Computed properties of NbW2MoTe8 (P-6m2)

NbW2MoTe8 was built from NbW2MoS8 (P-6m2; itself made from WS2 by substitution) by replacing S by Te.

Method
We optimised the atoms and lattice with plane-wave r2SCAN+rVV10 in our DFT code, keeping the symmetry. For comparison we relaxed it with rVV10 (our DFT code).

Computing times, on virtual CPUs of a shared Intel Xeon (Granite Rapids) server
Method | k-points | One run
r2SCAN+rVV10 (our DFT code) | 10×10×1 | 2.4 min on 2 CPUs
r2SCAN+rVV10 (VASP) | 10×10×1 | not given
rVV10 (our DFT code) | 10×10×1 | 2.6 min on 1 CPU
r2SCAN (VASP) | 10×10×1 | not given
One run is the wall time to compute the 12-atom cell from scratch, at fixed geometry with those k-points, plus any analysis of its bands, orbitals and charges, which differs between methods.

The density of states is a broadened average over interpolated bands, and can be 20% or more from the value at the Fermi level itself.

Properties
Formation energy (eV/atom): r2SCAN+rVV10 gives −0.243, rVV10 gives −0.118
Volume per atom (Å³): r2SCAN+rVV10 gives 26.08, rVV10 gives 26.99
Density of states within 0.4 eV of E_F (states/eV per atom): r2SCAN+rVV10 gives 0.26, rVV10 gives 0.29

It has no band gap in r2SCAN+rVV10, and the states at the Fermi level are mainly Nb d and Te p.

Structure
data_NbW2MoTe8
_symmetry_space_group_name_H-M 'P-6m2'
_symmetry_Int_Tables_number 187
_cell_length_a 3.575
_cell_length_b 3.575
_cell_length_c 28.273
_cell_angle_alpha 90
_cell_angle_beta 90
_cell_angle_gamma 120
loop_
_atom_site_label
_atom_site_fract_x
_atom_site_fract_y
_atom_site_fract_z
Te1 0.6667 0.3333 0.063
Te2 0.3333 0.6667 0.3128
Te3 0.3333 0.6667 0.1865
Te4 0.6667 0.3333 0.4341
Nb1 0.3333 0.6667 0.5
Mo1 0.3333 0.6667 0
W1 0.6667 0.3333 0.2497